Computed properties of Hg3ZnSe3Te (Pmm2)

Hg3ZnSe3Te was built from Cd3ZnSe3Te (Pmm2; itself made from CdSe by substitution) by replacing Cd by Hg.

VASP relaxed the cell in PBEsol, with PBE PAW potentials (Zn, Se, Te, Hg), a 450 eV cutoff, Gaussian smearing of 0.02 eV. That geometry also served for the hybrid HSE06 (VASP). A copy was also relaxed with the machine-learned potential MACE-MPA-0 and r2SCAN (GPAW).

Computing times, on virtual CPUs of a shared Intel Xeon server
Method | k-points | One run
PBEsol (VASP) | 6×6×2 | not given
r2SCAN (GPAW) | 6×6×2 | 5.1 min on 8 CPUs
mTASK (VASP) | 6×6×2 | not given
MN12-SX (VASP) | 3×3×1 | not given
HSE06 (VASP) | 3×3×1 | not given
MACE-MPA-0 | n/a | under 1 s on 1 CPU
One run is the wall time to compute the 8-atom cell from scratch, at fixed geometry with those k-points, plus any analysis of its bands, orbitals and charges, which differs between methods.

Spin-orbit coupling is left out of the properties listed below, though the crystal holds Hg and Te.

data_Hg3ZnSe3Te
_symmetry_space_group_name_H-M 'Pmm2'
_symmetry_Int_Tables_number 25
_cell_length_a 4.303
_cell_length_b 4.338
_cell_length_c 12.281
_cell_angle_alpha 90
_cell_angle_beta 90
_cell_angle_gamma 90
loop_
_atom_site_label
_atom_site_fract_x
_atom_site_fract_y
_atom_site_fract_z
Zn1 0 0 0.9873
Se1 0.5 0 0.3775
Se2 0 0.5 0.6301
Se3 0.5 0 0.8837
Hg1 0.5 0.5 0.2518
Hg2 0 0 0.505
Hg3 0.5 0.5 0.7572
Te1 0 0.5 0.1073

Zn has 2 Se at 2.50 and 2 Te at 2.62 Å.

Property | PBEsol | HSE06 | MACE-MPA-0 | r2SCAN
Band gap (eV) | 0.00 | 0.25 | n/a | 0.00
Formation energy (eV/atom) | −0.260 | n/a | −0.296 | n/a
Volume per atom (Å³) | 28.66 | n/a | 30.67 | 29.33
Bulk modulus (GPa) | 51 | n/a | 41 | 50
Shear modulus (GPa) | 16 | n/a | 15 | 16
Debye temperature from elasticity (K) | 161 | n/a | 154 | 159

It has no band gap in PBEsol.

At 0 K, PBEsol finds no imaginary vibration at the zone centre.